Relaxed structures: CaAuAs

The outermost plane of As on both faces of a (11-20) film of CaAuAs was replaced by P, Sb or Bi. The film has 15 atoms in its cell. They relaxed, at the in-plane lattice that an earlier step gave it.

A (11-20) film of CaAuAs, about 11 Å thick (on the ordered crystal's own axes), relaxed in PBEsol:
15
Lattice="4.0952 0 0 0 7.5022 0 0 0 21.6628" pbc="T T F"
As 2.048 6.005 6.204
Ca 0 3.827 6.726
Au 2.048 0.89 6.772
As 2.048 2.615 8.613
Au 2.048 5.23 8.593
Ca 0 0.049 8.768
Au 2.048 1.367 10.831
Ca 0 3.862 10.831
As 2.048 6.304 10.831
Ca 0 0.049 12.895
As 2.048 2.615 13.05
Au 2.048 5.23 13.07
Au 2.048 0.89 14.891
Ca 0 3.827 14.937
As 2.048 6.005 15.459

A (11-20) film of CaAuAs, about 11 Å thick (on the ordered crystal's own axes), with P for the outermost As, relaxed in PBEsol:
15
Lattice="4.0952 0 0 0 7.5022 0 0 0 22.2565" pbc="T T F"
P 2.048 5.984 6.641
Ca 0 3.962 6.981
Au 2.048 0.787 7.086
As 2.048 2.595 8.874
Au 2.048 5.22 8.909
Ca 0 0.054 9.072
Au 2.048 1.391 11.128
Ca 0 3.857 11.128
As 2.048 6.31 11.128
Ca 0 0.054 13.185
Au 2.048 5.22 13.348
As 2.048 2.595 13.383
Au 2.048 0.787 15.17
Ca 0 3.962 15.276
P 2.048 5.984 15.615

A (11-20) film of CaAuAs, about 11 Å thick (on the ordered crystal's own axes), with Sb for the outermost As, relaxed in PBEsol:
15
Lattice="4.0952 0 0 0 7.5022 0 0 0 22.2565" pbc="T T F"
Sb 2.048 6.047 6.281
Au 2.048 1.036 7.043
Ca 0 3.647 7.053
Au 2.048 5.232 8.85
As 2.048 2.64 8.97
Ca 0 0.04 9.079
Au 2.048 1.325 11.128
Ca 0 3.874 11.128
As 2.048 6.281 11.128
Ca 0 0.04 13.177
As 2.048 2.64 13.286
Au 2.048 5.232 13.407
Au 2.048 1.036 15.214
Ca 0 3.647 15.203
Sb 2.048 6.047 15.975

A (11-20) film of CaAuAs, about 11 Å thick (on the ordered crystal's own axes), with Bi for the outermost As, relaxed in PBEsol:
15
Lattice="4.0952 0 0 0 7.5022 0 0 0 22.2565" pbc="T T F"
Bi 2.048 6.055 6.138
Au 2.048 1.084 7.038
Ca 0 3.585 7.091
Au 2.048 5.241 8.824
As 2.048 2.647 8.997
Ca 0 0.044 9.089
Au 2.048 1.306 11.128
Ca 0 3.877 11.128
As 2.048 6.268 11.128
Ca 0 0.044 13.167
As 2.048 2.647 13.259
Au 2.048 5.241 13.433
Au 2.048 1.084 15.219
Ca 0 3.585 15.165
Bi 2.048 6.055 16.118
